Tetragonal Gd5YAg4Al2 from first principles

This crystal was modelled from Y3Ag2Al (P4/mmm) by replacing 83.3% of the Y by Gd in an ordered pattern.

The geometry is from PBEsol (420 eV cutoff) under symmetry constraints. Values from the hybrid HSE06 and the machine-learned potential SevenNet-0 follow a separate relaxation.

Computing times, on virtual CPUs of a shared AMD EPYC server
Method | k-points | One run
PBEsol | 6×6×6 | 95 s on 2 CPUs
r2SCAN | 6×6×6 | 2.9 min on 2 CPUs
HSE06 | 6×6×6 | 2.3 min on 16 CPUs
SevenNet-0 | n/a | under 1 s on 1 CPU
One run is the wall time to compute the 12-atom cell from scratch, at fixed geometry with those k-points, plus any analysis of its bands, orbitals and charges, which differs between methods.

PBEsol: Without U the 4f levels lie too near the Fermi level. HSE06: An open 4f shell can settle in one of several states, which need not be the lowest. HSE06 tends to make a metal's bands too wide and its moments too large, so a GGA is often nearer to measurement. The density of states is a broadened average over interpolated bands, and can be 20% or more from the value at the Fermi level itself. Bulk Gd5YAg4Al2 was computed with parallel spins. At its relaxed geometry under PBEsol, the lower of two antiparallel starts ends within 15 meV per magnetic atom, so the true order is left open.

data_Gd5YAg4Al2
_symmetry_space_group_name_H-M 'I4/mmm'
_symmetry_Int_Tables_number 139
_cell_length_a 5.082
_cell_length_b 5.082
_cell_length_c 21.66
_cell_angle_alpha 90
_cell_angle_beta 90
_cell_angle_gamma 90
loop_
_atom_site_label
_atom_site_fract_x
_atom_site_fract_y
_atom_site_fract_z
Al1 0 0.5 0.25
Gd1 0 0 0
Y1 0 0 0.5
Gd2 0 0 0.1668
Gd3 0 0 0.3324
Ag1 0 0.5 0.084

At 0 K, PBEsol finds no imaginary vibration at the zone centre.

Formation energy (eV/atom): PBEsol gives −0.353, HSE06 gives −0.319, SevenNet-0 gives −0.361
Spin moment per atom (μB): PBEsol gives 3.00, HSE06 gives 3.04
Volume per atom (Å³): PBEsol gives 23.31, HSE06 gives 24.66, SevenNet-0 gives 24.76
Bulk modulus (GPa): PBEsol gives 67, SevenNet-0 gives 60
Density of states within 0.4 eV of E_F (states/eV per atom): PBEsol gives 1.27, HSE06 gives 0.57

It has no band gap in PBEsol, and the states at the Fermi level are mainly Gd d and Gd f. It has none in HSE06 either.